Relaxed structures: Bi4V2O11

One point defect at a time was put into Bi4V2O11: O vacancy (site 4 of 6); V-on-Bi antisite (site 2 of 2). The perfect cell has 34 atoms. Its lattice was held, and the atoms relaxed.

A neutral O vacancy (site 4 of 6) in Bi4V2O11 (P-1), 34-atom cell, relaxed in HSE06:
{"group": "P-1", "cell": {"a": 7.743, "b": 8.495, "c": 8.504, "alpha": 104.53, "beta": 90.06, "gamma": 106.6}, "sites": [["Bi", "2i", 0.0516, 0.3286, 0.2871], ["Bi", "2i", 0.0829, 0.3576, 0.8474], ["Bi", "2i", 0.4244, 0.6459, 0.659], ["Bi", "2i", 0.4598, 0.679, 0.222], ["O", "1d", 0.5, 0, 0], ["O", "2i", 0.1122, 0.8396, 0.9462], ["O", "2i", 0.1281, 0.5123, 0.6614], ["O", "2i", 0.1295, 0.4966, 0.1143], ["O", "2i", 0.1861, 0.8712, 0.3106], ["O", "2i", 0.1911, 0.8546, 0.6165], ["O", "2i", 0.2644, 0.1509, 0.1805], ["O", "2i", 0.278, 0.1522, 0.8743], ["O", "2i", 0.3447, 0.1788, 0.5534], ["O", "2i", 0.3809, 0.515, 0.3931], ["O", "2i", 0.3954, 0.4991, 0.8475], ["V", "2i", 0.1854, 0.9819, 0.4984], ["V", "2i", 0.2805, 0.0304, 0.9997]]}

A neutral O vacancy (site 4 of 6) in Bi4V2O11 (P-1), 34-atom cell, relaxed in PBEsol:
{"group": "P-1", "cell": {"a": 7.663, "b": 8.253, "c": 8.379, "alpha": 75.23, "beta": 73.47, "gamma": 89.93}, "sites": [["Bi", "2i", 0.0636, 0.3194, 0.1586], ["Bi", "2i", 0.0764, 0.8449, 0.1568], ["Bi", "2i", 0.428, 0.6555, 0.8412], ["Bi", "2i", 0.4425, 0.1808, 0.8406], ["O", "1f", 0.5, 0, 0.5], ["O", "2i", 0.1053, 0.9558, 0.6655], ["O", "2i", 0.1239, 0.6286, 0.0117], ["O", "2i", 0.1323, 0.1208, 0.0017], ["O", "2i", 0.2081, 0.3029, 0.6374], ["O", "2i", 0.2143, 0.6241, 0.6427], ["O", "2i", 0.2621, 0.1967, 0.3478], ["O", "2i", 0.2645, 0.878, 0.3458], ["O", "2i", 0.353, 0.5477, 0.3186], ["O", "2i", 0.3806, 0.382, 0.991], ["O", "2i", 0.3959, 0.8765, 0.9753], ["V", "2i", 0.1993, 0.4967, 0.5185], ["V", "2i", 0.2742, 0.0057, 0.4729]]}

A neutral O vacancy (site 4 of 6) in Bi4V2O11 (P-1), 34-atom cell, relaxed in r2SCAN:
{"group": "P-1", "cell": {"a": 7.71, "b": 8.317, "c": 8.415, "alpha": 104.88, "beta": 106.34, "gamma": 90.05}, "sites": [["Bi", "2i", 0.0552, 0.3142, 0.8404], ["Bi", "2i", 0.0719, 0.844, 0.8445], ["Bi", "2i", 0.4222, 0.6574, 0.152], ["Bi", "2i", 0.4425, 0.1914, 0.1643], ["O", "1g", 0, 0.5, 0.5], ["O", "2i", 0.1007, 0.6259, 0.9767], ["O", "2i", 0.1171, 0.1166, 0.9888], ["O", "2i", 0.1558, 0.9494, 0.3175], ["O", "2i", 0.2322, 0.6222, 0.3462], ["O", "2i", 0.24, 0.3086, 0.3499], ["O", "2i", 0.2937, 0.878, 0.6433], ["O", "2i", 0.3012, 0.1965, 0.6359], ["O", "2i", 0.3681, 0.3806, 0.0019], ["O", "2i", 0.373, 0.8602, 0.003], ["O", "2i", 0.3923, 0.551, 0.6668], ["V", "2i", 0.2247, 0.4971, 0.4731], ["V", "2i", 0.3062, 0.003, 0.5176]]}

A neutral V-on-Bi antisite (site 2 of 2) in Bi4V2O11 (P-1), 34-atom cell, spin-polarized, relaxed in HSE06:
34
Lattice="-5.4062 5.5387 -0.2249 -6.0916 -5.9336 0.0198 0.021 -3.0491 7.9284" pbc="T T T"
O -9.858 -1.276 1.075
O -7.899 0.534 1.11
O -3.663 -0.767 1.2
O -5.285 1.752 1.225
O -1.232 0.213 1.546
O -5.087 -3.326 1.718
V -8.657 -0.661 2.015
O -7.49 -1.999 2.195
V -2.459 -0.602 2.312
O -1.835 -2.229 2.832
V -5.823 2.221 2.78
V -6.025 -2.743 2.906
O -9.223 -0.138 3.546
O -4.664 3.094 3.546
O -2.909 0.302 3.674
O -6.25 0.968 3.843
O -5.224 -1.608 3.877
O -6.538 -3.982 3.975
Bi -8.629 -3.905 4.938
Bi -5.563 -6.084 5.112
Bi -2.89 -3.367 5.352
V -5.649 -0.445 5.387
O -4.233 0.763 6.118
O -9.961 -1.856 6.347
O -7.575 -4.972 6.422
O -4.396 -4.71 6.352
O -1.573 -1.873 6.376
O -6.913 -1.633 6.368
O -6.969 0.969 6.448
O -4.305 -1.841 6.468
Bi -5.489 2.458 7.285
Bi -2.847 -0.38 7.446
Bi -8.585 -0.613 7.509
Bi -5.735 -2.925 7.717

A neutral V-on-Bi antisite (site 2 of 2) in Bi4V2O11 (P-1), 34-atom cell, spin-polarized, relaxed in PBEsol:
34
Lattice="-5.3441 5.4872 -0.2122 -5.906 -5.7642 0.053 0.0208 -3.0069 7.821" pbc="T T T"
O -9.703 -1.18 1.099
O -3.634 -0.728 1.129
O -7.68 0.616 1.183
O -5.104 1.795 1.198
O -4.916 -3.284 1.587
O -1.264 0.421 1.578
V -8.478 -0.578 2.078
O -7.367 -1.971 2.209
V -2.449 -0.502 2.31
V -5.69 2.233 2.74
V -5.847 -2.706 2.835
O -1.752 -2.122 2.802
O -9.04 -0.015 3.601
O -4.52 3.11 3.559
O -2.938 0.375 3.671
O -5.085 -1.486 3.785
O -6.142 0.958 3.817
O -6.292 -3.902 3.987
Bi -8.422 -3.574 4.979
Bi -5.592 -5.984 5.094
Bi -2.816 -3.355 5.193
V -5.532 -0.438 5.283
O -6.81 -1.629 6.146
O -4.184 0.806 6.057
O -1.495 -1.785 6.213
O -4.351 -4.611 6.348
O -9.752 -1.836 6.309
O -4.255 -1.765 6.322
O -6.86 0.934 6.349
O -7.318 -4.727 6.476
Bi -5.377 2.465 7.26
Bi -2.83 -0.388 7.42
Bi -8.404 -0.501 7.492
Bi -5.632 -2.979 7.594

A neutral V-on-Bi antisite (site 2 of 2) in Bi4V2O11 (P-1), 34-atom cell, spin-polarized, relaxed in r2SCAN:
34
Lattice="-5.3829 5.516 -0.1997 -5.9578 -5.8026 0.0602 0.0045 -3.0196 7.8543" pbc="T T T"
O -9.774 -1.192 1.148
O -3.655 -0.695 1.153
O -7.779 0.614 1.201
O -5.207 1.817 1.195
O -4.996 -3.306 1.617
O -1.248 0.349 1.603
V -8.55 -0.584 2.104
O -7.412 -1.965 2.246
V -2.469 -0.523 2.328
O -1.808 -2.162 2.81
V -5.774 2.235 2.752
V -5.897 -2.708 2.866
O -9.118 -0.047 3.637
O -4.608 3.103 3.566
O -2.936 0.356 3.705
O -5.076 -1.538 3.798
O -6.204 0.946 3.806
O -6.355 -3.91 4.008
Bi -8.494 -3.649 4.993
Bi -5.596 -6.005 5.106
Bi -2.875 -3.326 5.259
V -5.592 -0.412 5.316
O -4.213 0.823 6.104
O -6.872 -1.626 6.23
O -9.845 -1.821 6.345
O -1.531 -1.795 6.272
O -4.392 -4.628 6.362
O -4.275 -1.795 6.394
O -6.935 0.979 6.392
O -7.417 -4.768 6.486
Bi -5.436 2.484 7.294
Bi -2.845 -0.374 7.438
Bi -8.472 -0.519 7.503
Bi -5.682 -2.959 7.643
